Computed properties of CuPb3Se2Te2 (Pm)

CuPb3Se2Te2 was built from SnGe3Se2Te2 (Pm; itself made from GeSe by substitution) by replacing Ge by Pb, then replacing Sn by Cu.

r2SCAN: meta-GGA DFT (our DFT code), gave the structure
PBEsol: plane-wave DFT (our DFT code), relaxed for itself
SevenNet-0: machine-learned potential, relaxed for itself

Computing times, on virtual CPUs of a shared Intel Xeon (Granite Rapids) server
Method | k-points | One run
r2SCAN (our DFT code) | 8×9×3 | 2.5 min on 4 CPUs
r2SCAN (VASP) | 8×9×3 | not given
PBEsol (our DFT code) | 8×9×3 | 3.5 min on 2 CPUs
SevenNet-0 | n/a | under 1 s on 1 CPU
One run is the wall time to compute the 8-atom cell from scratch, at fixed geometry with those k-points, plus any analysis of its bands, orbitals and charges, which differs between methods.

The density of states is a broadened average over interpolated bands, and can be 20% or more from the value at the Fermi level itself.

data_CuPb3Se2Te2
_symmetry_space_group_name_H-M 'Pm'
_symmetry_Int_Tables_number 6
_cell_length_a 4.714
_cell_length_b 4.416
_cell_length_c 11.839
_cell_angle_alpha 90
_cell_angle_beta 90.48
_cell_angle_gamma 90
loop_
_atom_site_label
_atom_site_fract_x
_atom_site_fract_y
_atom_site_fract_z
Pb1 0.7477 0.5 0.1054
Pb2 0.2576 0 0.3962
Pb3 0.8434 0.5 0.6493
Se1 0.5839 0.5 0.8701
Se2 0.2545 0 0.65
Cu1 0.3902 0 0.8675
Te1 0.1984 0 0.0793
Te2 0.7244 0.5 0.3823

Property | Method and value
Formation energy (eV/atom) | r2SCAN gives −0.366, PBEsol gives −0.244, SevenNet-0 gives −0.339
Volume per atom (Å³) | r2SCAN gives 30.81, PBEsol gives 29.17, SevenNet-0 gives 31.20
Bulk modulus (GPa) | SevenNet-0 gives 36
Density of states at E_F (states/eV per atom) | r2SCAN gives 0.51, PBEsol gives 0.56

It has no band gap in r2SCAN.

At 0 K, SevenNet-0 finds no imaginary vibration in a supercell of 32 atoms.